Crystal record: ZrAgTeSe (R3m)

The starting structure is that of AgSnSe2 (R-3m), with half of the Se replaced by Te and Sn replaced by Zr in one ordered arrangement.

How was it computed?
The geometry is from PBEsol (VASP, 450 eV cutoff) under symmetry constraints. Values from the machine-learned potential PET-OMAD-S follow a separate relaxation.

Computing times, on virtual CPUs of a shared server
Method | k-points | One run
PBEsol (VASP) | 11×11×11 | 1.9 min on 1 CPU
LAK (VASP) | 11×11×11 | 5.3 min on 2 CPUs
PET-OMAD-S | n/a | under 1 s on 1 CPU
One run is the wall time to compute the 4-atom cell from scratch, at fixed geometry with those k-points, plus any analysis of its bands, orbitals and charges, which differs between methods.

A machine-learned potential finds that this structure, once disturbed, distorts and gains at least 74 meV per atom. The density of states is a broadened average over interpolated bands, and can be 20% or more from the value at the Fermi level itself. The Fermi velocity is from interpolated bands, which at times puts it 10 to 20% too low. The k-mesh alone can make changes of about 3% in the density of states, so its trend here is hardly resolved.

Where are the atoms?
The crystal is trigonal (R3m). Its primitive cell in extended XYZ format, in Å:
4
Lattice="-1.8879 3.2699 0 1.8879 3.2699 0 -1.8879 -1.09 -7.3859" pbc="T T T"
Se -1.888 3.27 -5.462
Zr -1.888 1.09 -3.823
Ag 0 2.18 -7.274
Te 0 2.18 -1.906

What does the calculation predict?
Method | Formation energy (eV/atom) | Volume per atom (Å³) | Density of states at E_F (states/eV per atom) | Mean Fermi velocity (10⁵ m/s)
PBEsol | −0.622 | 22.80 | 0.58 | 4.0
PET-OMAD-S | −0.612 | 22.90 | n/a | n/a

It has no band gap in PBEsol, and the states at the Fermi level are mainly Zr d.

What is known of its stability?
At 0 K, PET-OMAD-S finds almost no stiffness against one strain.